Orthorhombic BaCaOS from first principles

This crystal was derived from BaZnOS (Cmcm) by replacing Zn by Ca.

How was it computed?
We optimised the atoms and lattice with plane-wave r2SCAN in our DFT code, keeping the symmetry. We then ran the hybrid HSE06@PBE (GPAW) on the result. For comparison we relaxed it with PBEsol (our DFT code).

Computing times, on virtual CPUs of a shared Intel Xeon (Granite Rapids) server
Method | k-points | One run
r2SCAN (our DFT code) | 7×7×5 | 59 s on 1 CPU
PBEsol (our DFT code) | 7×7×5 | 22 s on 1 CPU
HSE06@PBE (GPAW) | 4×4×3 | not given
One run is the wall time to compute the 8-atom cell from scratch, at fixed geometry with those k-points, plus any analysis of its bands, orbitals and charges, which differs between methods.

A machine-learned potential finds that this structure, once disturbed, distorts and gains at least 42 meV per atom. The formation energy's elemental references include the S8 molecule.

Where are the atoms?
data_BaCaOS
_symmetry_space_group_name_H-M 'Cmcm'
_symmetry_Int_Tables_number 63
_cell_length_a 4.357
_cell_length_b 13.456
_cell_length_c 6.428
_cell_angle_alpha 90
_cell_angle_beta 90
_cell_angle_gamma 90
loop_
_atom_site_label
_atom_site_fract_x
_atom_site_fract_y
_atom_site_fract_z
O1 0 0.5 0
S1 0 0.2216 0.75
Ca1 0 0.3911 0.25
Ba1 0 0.1062 0.25

What is known of its stability?
At 0 K, r2SCAN finds it unstable, with imaginary vibration at the zone centre (down to 89i cm⁻¹).

What does the calculation predict?
Property | Method and value
Band gap (eV) | r2SCAN gives 2.64, HSE06@PBE gives 3.23, PBEsol gives 2.04
Formation energy (eV/atom) | r2SCAN gives −2.538, PBEsol gives −2.327
Volume per atom (Å³) | r2SCAN gives 23.55, PBEsol gives 22.64
Harmonic-mean electron mass (m_e) | r2SCAN gives 0.679, PBEsol gives 0.663
Long-wavelength refractive index | r2SCAN gives 2.05, PBEsol gives 2.18

In r2SCAN the gap is direct; the valence edge is mainly S p; the conduction edge is mainly Ba d and Ca d.